Relaxed structures: TiTaAlC

In TiTaAlC, one Al atom in 8 was replaced by Si, Zn or In. All runs used one cell of 32 atoms, in which the atoms and the lattice relaxed.

Si substituting for Al in TiTaAlC (P-3m1), 1 in 8, relaxed in PBEsol (VASP):
{"group": "P3m1", "cell": {"a": 6.109, "c": 13.633}, "sites": [["Al", "1c", "2/3", "1/3", 0.2457], ["Al", "3d", 0.167, 0.334, 0.2457], ["Al", "3d", 0.5031, 0.0061, 0.755], ["C", "1b", "1/3", "2/3", 0.5026], ["C", "1b", "1/3", "2/3", 0.9973], ["C", "3d", 0.3323, 0.1662, 0.5015], ["C", "3d", 0.3325, 0.1662, 0.9985], ["Si", "1a", 0, 0, 0.7531], ["Ta", "1a", 0, 0, 0.4099], ["Ta", "1c", "2/3", "1/3", 0.5918], ["Ta", "3d", 0.0007, 0.5003, 0.4105], ["Ta", "3d", 0.1657, 0.3315, 0.5945], ["Ti", "1a", 0, 0, 0.0815], ["Ti", "1c", "2/3", "1/3", 0.9163], ["Ti", "3d", 0.0012, 0.5006, 0.0811], ["Ti", "3d", 0.1657, 0.3313, 0.9138]]}

Zn substituting for Al in TiTaAlC (P-3m1), 1 in 8, relaxed in PBEsol (VASP):
{"group": "P3m1", "cell": {"a": 6.11, "c": 13.75}, "sites": [["Al", "1c", "2/3", "1/3", 0.2451], ["Al", "3d", 0.1666, 0.3332, 0.2451], ["Al", "3d", 0.5002, 0.0004, 0.7546], ["C", "1b", "1/3", "2/3", 0.5011], ["C", "1b", "1/3", "2/3", 0.9992], ["C", "3d", 0.3332, 0.1666, 0.9996], ["C", "3d", 0.3334, 0.1667, 0.5003], ["Ta", "1a", 0, 0, 0.4094], ["Ta", "1c", "2/3", "1/3", 0.5908], ["Ta", "3d", 0.0003, 0.5002, 0.4095], ["Ta", "3d", 0.1662, 0.3324, 0.5907], ["Ti", "1a", 0, 0, 0.0825], ["Ti", "1c", "2/3", "1/3", 0.918], ["Ti", "3d", 0.0003, 0.5001, 0.0824], ["Ti", "3d", 0.1663, 0.3326, 0.9172], ["Zn", "1a", 0, 0, 0.7555]]}

In substituting for Al in TiTaAlC (P-3m1), 1 in 8, relaxed in PBEsol (VASP):
{"group": "P3m1", "cell": {"a": 6.123, "c": 13.826}, "sites": [["Al", "1c", "2/3", "1/3", 0.2456], ["Al", "3d", 0.0019, 0.5009, 0.7536], ["Al", "3d", 0.1663, 0.3326, 0.2455], ["C", "1b", "1/3", "2/3", 0.0027], ["C", "1b", "1/3", "2/3", 0.4981], ["C", "3d", 0.3337, 0.1668, 0.4985], ["C", "3d", 0.3337, 0.1668, 0.001], ["In", "1a", 0, 0, 0.7574], ["Ta", "1a", 0, 0, 0.4081], ["Ta", "1c", "2/3", "1/3", 0.5896], ["Ta", "3d", 0.1673, 0.3346, 0.5882], ["Ta", "3d", 0.5001, 0.0002, 0.408], ["Ti", "1a", 0, 0, 0.0831], ["Ti", "1c", "2/3", "1/3", 0.9188], ["Ti", "3d", 0.1684, 0.3368, 0.9204], ["Ti", "3d", 0.5005, 0.0011, 0.0838]]}
